Na3RhO4 (I4/mmm)

This crystal was derived from Cs3IrO4 (I4/mmm) by replacing Ir by Rh, then replacing Cs by Na.

Method
r2SCAN: meta-GGA DFT (VASP), gave the structure
PBEsol: plane-wave DFT (Quantum ESPRESSO), relaxed for itself
MACE-MPA-0: machine-learned potential, relaxed for itself

Computing times, on virtual CPUs of a shared Intel Xeon server
Method | k-points | One run
r2SCAN (VASP) | 8×8×8 | not given
PBEsol (Quantum ESPRESSO) | 8×8×8 | 2.4 min on 8 CPUs
HSE06 (VASP) | 6×6×6 | not given
MACE-MPA-0 | n/a | under 1 s on 1 CPU
PBEsol+DMFT (w2dynamics) | 8×8×8 | not given
One run is the wall time to compute the 8-atom cell from scratch, at fixed geometry with those k-points, plus any analysis of its bands, orbitals and charges, which differs between methods. HSE06 (VASP) takes its exact exchange from every second k-point along each axis. DMFT's k-points and times are for primitive cells, which can have fewer atoms, and one run covers its bands and all the iterations of its loop.

r2SCAN tends to overstate a metal's moments. r2SCAN often misses the gap of magnetic compounds like this one. The density of states is a broadened average over interpolated bands, and can be 20% or more from the value at the Fermi level itself. The spins were started parallel, and another order may lie lower.

Structure
The crystal is tetragonal (I4/mmm). Its primitive cell in fractional coordinates:
a, b, c = 5.143, 5.143, 5.143 Å; α, β, γ = 111.83°, 111.83°, 104.84°
O 0.2735 0.2735 0.547
O 0.7265 0.7265 0.453
O 0.2735 0.7265 0
O 0.7265 0.2735 0
Na 0 0 0
Na 0.75 0.25 0.5
Na 0.25 0.75 0.5
Rh 0.5 0.5 0

Stability
At 0 K, MACE-MPA-0 finds it unstable, with imaginary vibration at the zone centre (down to 107i cm⁻¹).

Properties
Formation energy (eV/atom): r2SCAN gives −1.214, PBEsol gives −1.050, MACE-MPA-0 gives −1.192
Spin moment per atom (μB): r2SCAN gives 0.25, PBEsol gives 0.25
Volume per atom (Å³): r2SCAN gives 13.03, PBEsol gives 13.24, MACE-MPA-0 gives 13.79
Bulk modulus (GPa): MACE-MPA-0 gives 56
Density of states at E_F (states/eV per atom): r2SCAN gives 0.44, PBEsol gives 0.57

It has no band gap in r2SCAN, and the states at the Fermi level are mainly O p and Rh d. Dynamical mean-field theory (PBEsol+DMFT in w2dynamics; U = 4.5 eV and J = 0.67 eV on Rh d; a static U of 8 eV on O p) describes the paramagnet at 600 K. Such results depend on U and J, and some true Mott insulators stay metals. The paramagnet is a metal whose quasiparticles are damped, so its mass enhancement is rough. It has a mass enhancement of 1.4 and no large unscreened d moment.